Computed properties of Li2SiSe2S (Cc)

This crystal was modelled from Cu2SiSe3 (Cc) by replacing Cu by Li, then replacing 33.3% of the Se by S in an ordered pattern.

How was it computed?
The DFT code relaxed the cell in HSE06, with the DFT code's soft PAW datasets, plane waves to 420 eV, Gaussian smearing of 0.02 eV. A copy was also relaxed with r2SCAN and the machine-learned potential SevenNet-l3i5.

Computing times, on virtual CPUs of a shared AMD EPYC server
Method | k-points | One run
HSE06 | 4×4×4 | 2.4 min on 2 CPUs
r2SCAN | 4×4×4 | 62 s on 1 CPU
SevenNet-l3i5 | n/a | under 1 s on 1 CPU
One run is the wall time to compute the 12-atom cell from scratch, at fixed geometry with those k-points, plus any analysis of its bands, orbitals and charges, which differs between methods.

The formation energy's elemental references include the S8 molecule.

Where are the atoms?
The crystal is monoclinic (Cc). Its primitive cell in POSCAR format:
Li2SiSe2S
1.0
3.3749 -6.0958 0.14
3.3749 6.0958 0.14
-1.8756 0 6.2547
Si Li Se S
2 4 4 2
Direct
0.5564 0.3877 0.9705
0.3877 0.5564 0.4705
0.9141 0.1133 0.9923
0.1133 0.9141 0.4923
0.7235 0.2242 0.509
0.2242 0.7235 0.009
0.2176 0.0502 0.8884
0.0502 0.2176 0.3884
0.5308 0.6749 0.8392
0.6749 0.5308 0.3392
0.3858 0.8324 0.38
0.8324 0.3858 0.88

Si has 1 S at 2.09 and 3 Se at 2.21 to 2.36 Å.

What does the calculation predict?
Property | HSE06 | r2SCAN | SevenNet-l3i5
Band gap (eV) | 3.81 | 3.23 | n/a
Formation energy (eV/atom) | −1.049 | −1.085 | −0.932
Volume per atom (Å³) | 21.71 | 21.73 | 22.43
Bulk modulus (GPa) | n/a | n/a | 28

In HSE06 the gap is nearly direct.

What is known of its stability?
At 0 K, HSE06 finds no imaginary vibration at the zone centre.